Crystal record: NaRuO3 (R-3)

This crystal was derived from KRuO3 (R-3) by replacing K by Na.

Method
Structure relaxed by r2SCAN in our DFT code. Relaxed separately: the hybrid HSE06 (our DFT code), PBEsol (our DFT code) and the machine-learned potential MACE-MPA-0.

Computing times, on virtual CPUs of a shared AMD EPYC server
Method | k-points | One run
r2SCAN (our DFT code) | 8×8×8 | 62 s on 1 CPU
PBEsol (our DFT code) | 8×8×8 | 39 s on 1 CPU
rMS-RPBEl (VASP) | 8×8×8 | not given
revTPSS (VASP) | 8×8×8 | not given
HSE06 (our DFT code) | 8×8×8 | 56 s on 8 CPUs
MACE-MPA-0 | n/a | under 1 s on 1 CPU
PBEsol+DMFT (w2dynamics) | 8×8×8 | not given
One run is the wall time to compute the 10-atom cell from scratch, at fixed geometry with those k-points, plus any analysis of its bands, orbitals and charges, which differs between methods. DMFT's k-points and times are for primitive cells, which can have fewer atoms, and one run covers its bands and all the iterations of its loop.

HSE06 tends to make a metal's bands too wide and its moments too large, so a GGA is often nearer to measurement. The density of states is a broadened average over interpolated bands, and can be 20% or more from the value at the Fermi level itself.

Structure
data_NaRuO3
_symmetry_space_group_name_H-M 'R-3'
_symmetry_Int_Tables_number 148
_cell_length_a 5.291
_cell_length_b 5.291
_cell_length_c 15.127
_cell_angle_alpha 90
_cell_angle_beta 90
_cell_angle_gamma 120
loop_
_atom_site_label
_atom_site_fract_x
_atom_site_fract_y
_atom_site_fract_z
O1 0.0545 0.327 0.2649
Na1 0 0 0.1362
Ru1 0 0 0.3361

Properties
Property | Method and value
Formation energy (eV/atom) | r2SCAN gives −1.332, HSE06 gives −1.059, PBEsol gives −1.267, MACE-MPA-0 gives −1.344
Volume per atom (Å³) | r2SCAN gives 12.22, HSE06 gives 12.27, PBEsol gives 12.27, MACE-MPA-0 gives 13.21
Bulk modulus (GPa) | PBEsol gives 82, MACE-MPA-0 gives 60
Density of states at E_F (states/eV per atom) | r2SCAN gives 0.58, HSE06 gives 0.41, PBEsol gives 0.56
Shear modulus (GPa) | PBEsol gives 30, MACE-MPA-0 gives 20
Debye temperature from elasticity (K) | PBEsol gives 370, MACE-MPA-0 gives 307
Highest phonon at Γ (cm⁻¹) | r2SCAN gives 654, HSE06 gives 670, PBEsol gives 641, MACE-MPA-0 gives 507

It has no band gap in r2SCAN, and the states at the Fermi level are mainly Ru d and O p. It has none in HSE06 either. Dynamical mean-field theory (PBEsol+DMFT in w2dynamics; U = 4.8 eV and J = 0.62 eV on Ru d; a static U of 8 eV on O p) describes the paramagnet at 600 K. Such results depend on U and J, and some true Mott insulators stay metals. The paramagnet is a metal whose quasiparticles are damped, so its mass enhancement is rough. It has a mass enhancement of 1.9 and unscreened d moments of up to 0.8 μB.

Stability
At 0 K, r2SCAN finds no imaginary vibration at the zone centre, though HSE06 finds it unstable, with imaginary vibration at the zone centre (down to 279i cm⁻¹).